Relaxed structures: Co2NiGa3

In Co2NiGa3, a fraction x of the Co atoms was replaced by Ru. Every composition used one cell of 12 atoms with 4 of these sites, and the atoms and the lattice relaxed.

Ru2NiGa3 (P4/mmm), relaxed in PBEsol (VASP):
{"group": "P4/mmm", "cell": {"a": 2.991, "c": 8.666}, "sites": [["Ga", "1d", 0.5, 0.5, 0.5], ["Ga", "2h", 0.5, 0.5, 0.1614], ["Ni", "1a", 0, 0, 0], ["Ru", "2g", 0, 0, 0.3247]]}
